Relaxed structures: B3P2As

In B3P2As, every P atom was replaced by N or Sb. Each began in the structure of B3P2As, and the atoms and the lattice relaxed within its symmetry.

B3P2As (Imm2), relaxed in rev-vdW-DF2 (CP2K):
{"group": "Imm2", "cell": {"a": 3.275, "b": 9.826, "c": 4.636}, "sites": [["As", "2b", 0, 0.5, 0.7485], ["B", "2a", 0, 0, 0.9801], ["B", "4d", 0, 0.3264, 0.0098], ["P", "4d", 0, 0.1678, 0.7509]]}

B3N2As (Imm2), relaxed in r2SCAN (VASP):
{"group": "Imm2", "cell": {"a": 2.856, "b": 8.592, "c": 4.029}, "sites": [["As", "2b", 0, 0.5, 0.7496], ["B", "2a", 0, 0, 0.9269], ["B", "4d", 0, 0.3085, 0.0303], ["N", "4d", 0, 0.1738, 0.7564]]}

B3N2As (Imm2), relaxed in PBEsol (VASP):
{"group": "Imm2", "cell": {"a": 2.834, "b": 8.571, "c": 4.02}, "sites": [["As", "2b", 0, 0.5, 0.7507], ["B", "2a", 0, 0, 0.9217], ["B", "4d", 0, 0.3075, 0.033], ["N", "4d", 0, 0.174, 0.7558]]}

B3N2As (Imm2), relaxed in rev-vdW-DF2 (CP2K):
{"group": "Imm2", "cell": {"a": 2.861, "b": 8.618, "c": 4.044}, "sites": [["As", "2b", 0, 0.5, 0.7498], ["B", "2a", 0, 0, 0.9256], ["B", "4d", 0, 0.3081, 0.0312], ["N", "4d", 0, 0.1739, 0.7561]]}

B3Sb2As (Imm2), relaxed in r2SCAN (VASP):
{"group": "Imm2", "cell": {"a": 3.606, "b": 10.819, "c": 5.107}, "sites": [["As", "2b", 0, 0.5, 0.7533], ["B", "2a", 0, 0, 0.0269], ["B", "4d", 0, 0.3431, 0.9858], ["Sb", "4d", 0, 0.1649, 0.7492]]}

B3Sb2As (Imm2), relaxed in rev-vdW-DF2 (CP2K):
{"group": "Imm2", "cell": {"a": 3.638, "b": 10.909, "c": 5.147}, "sites": [["As", "2b", 0, 0.5, 0.7532], ["B", "2a", 0, 0, 0.026], ["B", "4d", 0, 0.3428, 0.9864], ["Sb", "4d", 0, 0.1648, 0.749]]}
